Relaxed structures: SnWO5

In SnWO5, every W atom was replaced by Mo, Te or Re. Each began in the structure of SnWO5, and the atoms and the lattice relaxed within its symmetry.

SnTeO5 (Amm2), held on the lattice of SnWO5, relaxed in PBEsol (VASP):
{"group": "Amm2", "cell": {"a": 3.858, "b": 3.797, "c": 13.453}, "sites": [["O", "2a", 0, 0, 0.3221], ["O", "2a", 0, 0, 0.704], ["O", "2a", 0, 0, 0.9893], ["O", "2b", 0.5, 0, 0.1428], ["O", "2b", 0.5, 0, 0.8487], ["Sn", "2a", 0, 0, 0.1406], ["Te", "2a", 0, 0, 0.8525]]}
